Hf2Zr3TiFeSe2 (Cm)

Hf2Zr3TiFeSe2 was modelled from Hf6FeSe2 (P-62m) by making a 2 + 2 superlattice of Hf and Zr (0001) planes (on the ordered crystal's own axes), then replacing 33.3% of the Hf by Ti in an ordered pattern.

How was it computed?
Our DFT code relaxed the cell in r2SCAN, with our DFT code's soft PAW datasets, plane waves to 500 eV, Gaussian smearing of 0.1 eV. That geometry also served for the hybrid HSE06 (our DFT code).

Computing times, on virtual CPUs of a shared AMD EPYC server
Method | k-points | One run
r2SCAN (our DFT code) | 4×5×5 | 2.5 min on 2 CPUs
r2SCAN (VASP) | 4×5×5 | not given
mBEEF (VASP) | 4×5×5 | not given
r2SCAN+rVV10 (our DFT code) | 4×5×5 | 1.8 min on 2 CPUs
HSE06 (our DFT code) | 4×5×5 | 2.7 min on 12 CPUs
HSEsol (our DFT code) | 4×5×5 | 2.9 min on 12 CPUs
One run is the wall time to compute the 18-atom cell from scratch, at fixed geometry with those k-points, plus any analysis of its bands, orbitals and charges, which differs between methods.

The properties listed below are for a state with no moment on Fe. HSE06 tends to make a metal's bands too wide and its moments too large, so a GGA is often nearer to measurement. The density of states is a broadened average over interpolated bands, and can be 20% or more from the value at the Fermi level itself.

Where are the atoms?
The crystal is monoclinic (Cm). Its primitive cell in POSCAR format:
Hf2Zr3TiFeSe2
1.0
0.0025 0 -6.9428
3.7318 -6.4514 -0.0013
-7.4636 0 0.0027
Fe Se Zr Ti Hf
2 4 6 2 4
Direct
0.988 0 0.0003
0.513 0 0.9972
0.7453 0.3347 0.6671
0.255 0.3361 0.6678
0.7453 0.6653 0.3324
0.255 0.6639 0.3317
0.0017 0.5867 0.0005
0.0021 0 0.5871
0.0017 0.4133 0.4138
0.7443 0.2548 0.0019
0.745 0 0.25
0.7443 0.7452 0.7471
0.4976 0.5892 0.0006
0.4976 0.4108 0.4114
0.4979 0 0.5909
0.2555 0.2435 0.0023
0.2553 0 0.239
0.2555 0.7565 0.7588

What is known of its stability?
At 0 K, the machine-learned potential PET-OMat-S finds no imaginary vibration at the zone centre. Its r2SCAN energy of mixing from Hf3Zr3FeSe2 and Zr3Ti3FeSe2 in the P31m structure is +23 meV/atom.

What does the calculation predict?
Method | Formation energy (eV/atom) | Volume per atom (Å³) | Density of states within 0.4 eV of E_F (states/eV per atom)
r2SCAN | −0.615 | 18.57 | 0.69
HSE06 | n/a | n/a | 0.48

It has no band gap in r2SCAN. It has none in HSE06 or HSEsol either.